Relaxed structures: RuO2

In RuO2, one O atom in 24 (site 1 of 3) was replaced by N, F or Cl. All runs used one cell of 36 atoms, in which the atoms and the lattice relaxed.

N substituting for O (site 1 of 3) in RuO2 (C2/m), 1 in 24, relaxed in r2SCAN:
36
Lattice="-0.2095 6.114 4.6667 -0.208 -6.1177 4.6717 6.7957 1.5263 4.5835" pbc="T T T"
N 1.209 0 1.424
Ru 2.075 1.362 2.464
O 3.191 -0.006 3.38
O 0.716 -1.501 3.854
O 0.724 1.501 3.861
Ru -0.2 -3.068 4.663
Ru -0.189 3.063 4.687
Ru -0.166 6.113 4.696
O 5.848 -0.014 5.427
O 5.85 3.063 5.418
O 3.481 -1.551 6.036
O 3.497 1.547 6.043
O 3.542 4.632 6.052
O 1.039 -3.125 6.167
O 1.021 0.001 6.153
O 1.046 3.118 6.181
Ru 4.52 -3.072 6.807
Ru 4.519 -0.008 6.798
Ru 4.534 3.076 6.797
Ru 1.815 -1.563 7.071
Ru 1.826 1.557 7.08
Ru 1.866 4.742 7.141
O 2.815 -3.096 7.844
O 5.323 -1.528 7.762
O 2.836 -0.007 7.832
O 5.306 1.53 7.754
O 2.832 3.094 7.848
O 5.379 4.563 7.771
O 0.52 -1.548 8.463
O 0.516 1.538 8.457
Ru 6.553 1.527 9.253
O 5.664 -0.023 10.094
O 5.647 3.08 10.113
O 3.355 1.472 10.726
Ru 4.391 -0.013 11.48
O 5.109 1.54 12.41

N substituting for O (site 1 of 3) in RuO2 (C2/m), 1 in 24, relaxed in PBEsol:
36
Lattice="-0.2229 6.0788 4.6706 -0.2215 -6.0828 4.676 6.7498 1.5175 4.5659" pbc="T T T"
N 1.185 0.001 1.436
Ru 2.055 1.355 2.468
O 3.18 -0.009 3.372
O 0.708 -1.494 3.868
O 0.718 1.493 3.873
Ru -0.213 -3.052 4.671
Ru -0.198 3.046 4.693
Ru -0.19 6.077 4.692
O 5.8 -0.013 5.396
O 5.798 3.044 5.386
O 3.436 -1.539 6.028
O 3.461 1.539 6.042
O 3.48 4.601 6.041
O 1.008 -3.112 6.188
O 0.988 0.002 6.167
O 1.015 3.103 6.203
Ru 4.482 -3.047 6.785
Ru 4.483 -0.01 6.776
Ru 4.492 3.064 6.777
Ru 1.782 -1.55 7.084
Ru 1.794 1.545 7.095
Ru 1.825 4.713 7.149
O 5.287 -1.519 7.738
O 5.266 1.522 7.726
O 2.788 -3.072 7.839
O 2.811 -0.008 7.826
O 2.802 3.072 7.845
O 5.343 4.536 7.753
O 0.496 -1.537 8.483
O 0.49 1.527 8.478
Ru 6.493 1.519 9.239
O 5.601 -0.025 10.069
O 5.589 3.064 10.087
O 3.3 1.465 10.733
Ru 4.334 -0.023 11.468
O 5.057 1.53 12.382

N substituting for O (site 1 of 3) in RuO2 (C2/m), 1 in 24, relaxed in HSE06:
36
Lattice="-0.0641 6.1278 4.634 -0.0758 -6.129 4.635 6.9053 1.5383 4.7568" pbc="T T T"
N 1.275 -0.038 1.335
Ru 2.137 1.354 2.416
O 3.187 -0.002 3.42
O 0.767 -1.483 3.755
O 0.785 1.492 3.762
Ru -0.064 -3.067 4.617
Ru -0.056 3.065 4.65
Ru -0.016 6.123 4.664
O 6.011 -0.003 5.675
O 6.035 3.08 5.667
O 1.249 -3.138 6.034
O 1.227 0.004 6.039
O 1.256 3.141 6.048
O 3.731 -1.552 6.155
O 3.741 1.564 6.157
O 3.847 4.674 6.156
Ru 4.702 -3.09 7.036
Ru 2.006 -1.572 6.954
Ru 4.696 0.002 7.026
Ru 2.018 1.585 6.954
Ru 4.73 3.091 7.019
Ru 2.084 4.803 7.044
O 2.945 -3.127 7.807
O 2.958 0.003 7.81
O 2.966 3.145 7.8
O 5.49 -1.528 7.993
O 5.475 1.539 7.989
O 5.566 4.586 7.993
O 0.734 -1.55 8.323
O 0.741 1.539 8.319
Ru 6.811 1.536 9.403
O 5.992 -0.016 10.299
O 5.945 3.089 10.319
O 3.741 1.462 10.812
Ru 4.744 0.004 11.646
O 5.422 1.544 12.609

F substituting for O (site 1 of 3) in RuO2 (C2/m), 1 in 24, relaxed in r2SCAN:
36
Lattice="-0.2077 6.2047 4.6424 -0.208 -6.2043 4.6418 6.7929 1.5515 4.5587" pbc="T T T"
F 1.189 -0.001 1.497
Ru 2.09 1.622 2.481
O 3.038 -0.003 3.164
O 0.726 -1.559 3.826
O 0.728 1.556 3.821
Ru -0.196 -0.002 4.648
Ru -0.202 3.105 4.641
Ru -0.204 -3.102 4.653
O 5.846 0.012 5.368
O 5.846 3.09 5.371
O 3.52 -1.534 6.018
O 3.526 1.551 6.031
O 3.517 4.632 6.033
O 1.06 -3.095 6.137
O 1.059 0.003 6.138
O 1.057 3.094 6.134
Ru 4.548 -3.077 6.748
Ru 4.546 0.004 6.77
Ru 4.562 3.089 6.778
Ru 1.844 -1.536 7.085
Ru 1.847 1.542 7.089
Ru 1.874 4.579 7.128
O 5.344 -1.546 7.714
O 5.342 1.544 7.726
O 5.346 4.659 7.704
O 2.884 -3.087 7.845
O 2.867 0.003 7.833
O 2.885 3.089 7.858
O 0.491 -1.536 8.438
O 0.491 1.54 8.444
O 5.665 0.001 10.035
O 5.668 3.105 10.024
O 3.304 1.558 10.656
Ru 4.306 -0.013 11.395
O 5.109 1.548 12.286
Ru 6.267 1.551 13.736

F substituting for O (site 1 of 3) in RuO2 (C2/m), 1 in 24, relaxed in PBEsol:
36
Lattice="-0.2226 6.1703 4.6464 -0.223 -6.1702 4.6463 6.7422 1.5428 4.5387" pbc="T T T"
F 1.165 -0.002 1.514
Ru 2.067 1.615 2.489
O 3.013 -0.004 3.147
O 0.713 -1.551 3.844
O 0.715 1.547 3.838
Ru -0.218 3.088 4.644
Ru -0.22 -3.085 4.656
Ru -0.209 -0.002 4.654
O 5.794 0.01 5.336
O 5.795 3.073 5.338
O 3.472 -1.526 6.015
O 3.477 1.544 6.027
O 3.469 4.602 6.032
O 1.02 3.075 6.146
O 1.023 -3.076 6.15
O 1.025 0.004 6.156
Ru 4.506 -3.06 6.725
Ru 4.502 0.005 6.746
Ru 4.521 3.07 6.754
Ru 1.807 -1.53 7.098
Ru 1.809 1.538 7.102
Ru 1.837 4.55 7.142
O 5.299 -1.537 7.686
O 5.299 1.535 7.699
O 5.301 4.633 7.676
O 2.855 -3.069 7.839
O 2.832 0.003 7.826
O 2.858 3.071 7.856
O 0.461 -1.527 8.458
O 0.46 1.531 8.464
O 5.598 0.002 10.008
O 5.602 3.087 9.996
O 3.242 1.55 10.657
Ru 4.248 -0.014 11.375
O 5.05 1.539 12.26
Ru 6.188 1.541 13.724

F substituting for O (site 1 of 3) in RuO2 (C2/m), 1 in 24, relaxed in HSE06:
36
Lattice="-0.0393 6.2466 4.6145 -0.0417 -6.246 4.6137 6.8929 1.5632 4.7806" pbc="T T T"
F 1.327 0.001 1.354
Ru 2.14 1.627 2.394
O 3.046 -0.004 3.235
O 0.81 -1.569 3.719
O 0.81 1.57 3.711
Ru -0.039 -3.124 4.622
Ru -0.033 -0.002 4.619
Ru -0.039 3.128 4.615
O 6.021 0.016 5.676
O 6.025 3.107 5.671
O 1.299 -3.115 6.023
O 1.295 0 6.01
O 1.299 3.117 6.023
O 3.813 -1.548 6.181
O 3.818 1.561 6.194
O 3.815 4.66 6.185
Ru 4.759 -3.102 7.035
Ru 2.068 -1.55 6.962
Ru 2.069 1.552 6.961
Ru 2.094 4.62 7.007
Ru 4.753 0.006 7.063
Ru 4.768 3.115 7.059
O 3.015 -3.107 7.848
O 3.014 0 7.844
O 3.018 3.114 7.848
O 5.53 -1.559 8.003
O 5.525 1.556 8.02
O 5.528 4.695 7.993
O 0.744 -1.555 8.298
O 0.746 1.554 8.298
O 6.011 -0.001 10.316
O 6.02 3.13 10.305
O 3.772 1.583 10.779
Ru 4.688 -0.012 11.655
O 5.455 1.559 12.56
Ru 6.7 1.561 13.906

Cl substituting for O (site 1 of 3) in RuO2 (C2/m), 1 in 24, relaxed in r2SCAN:
36
Lattice="-0.0452 6.0547 4.6406 -0.0339 -6.0787 4.6731 7.1828 1.4981 4.8309" pbc="T T T"
Ru 2.266 1.579 2.466
O 3.184 -0.159 3.325
O 0.866 -1.58 3.846
O 0.852 1.503 3.752
Ru 0.035 -0.013 4.744
O 6.248 0.03 5.663
O 6.298 2.96 5.716
Cl 1.666 5.942 5.719
O 3.893 1.554 6.022
O 1.283 3.032 5.99
O 1.41 -3.048 6.113
O 1.381 0.063 6.112
O 3.987 -1.386 6.247
O 4.054 4.309 6.278
Ru 4.927 -2.965 7.096
Ru 2.166 -1.455 7.056
Ru 4.9 0.173 7.069
Ru 2.154 1.656 7.085
Ru 4.975 2.798 7.116
Ru 2.277 4.233 7.207
O 3.071 0.134 7.921
O 3.176 -2.942 7.966
O 5.729 4.449 8.039
O 5.705 -1.444 8.086
O 0.672 -1.551 8.249
O 5.871 1.449 8.205
O 3.257 2.859 8.236
O 0.662 1.548 8.315
Ru 7.079 4.527 9.422
Ru 7.112 -1.547 9.527
O 6.269 3.019 10.424
O 6.306 -0.031 10.492
O 3.92 1.516 10.901
Ru 4.86 -0.112 11.751
O 5.555 1.5 12.639
Ru 6.898 1.479 13.939

Cl substituting for O (site 1 of 3) in RuO2 (C2/m), 1 in 24, relaxed in PBEsol:
36
Lattice="-0.0613 6.027 4.629 -0.0526 -6.0496 4.6596 7.1389 1.4933 4.7909" pbc="T T T"
Ru 2.245 1.568 2.466
O 3.163 -0.144 3.297
O 0.859 -1.567 3.842
O 0.834 1.5 3.751
Ru 0.019 -0.01 4.73
O 6.195 0.028 5.615
O 6.243 2.955 5.668
Cl 1.636 5.919 5.712
O 3.834 1.544 5.992
O 1.242 3.017 5.981
O 1.37 -3.03 6.1
O 1.351 0.063 6.109
O 3.937 -1.386 6.216
O 4.001 4.302 6.244
Ru 4.884 -2.953 7.042
Ru 2.128 -1.456 7.047
Ru 4.859 0.166 7.023
Ru 2.121 1.645 7.068
Ru 4.929 2.793 7.07
Ru 2.237 4.22 7.185
O 3.145 -2.932 7.936
O 3.042 0.121 7.896
O 5.664 -1.436 8.025
O 5.681 4.432 7.978
O 5.835 1.445 8.144
O 0.637 -1.542 8.242
O 3.234 2.849 8.204
O 0.642 1.539 8.304
Ru 7.015 4.508 9.372
Ru 7.052 -1.536 9.474
O 6.246 -0.025 10.423
O 6.207 3.006 10.357
O 3.862 1.51 10.853
Ru 4.798 -0.102 11.681
O 5.495 1.494 12.564
Ru 6.828 1.477 13.884
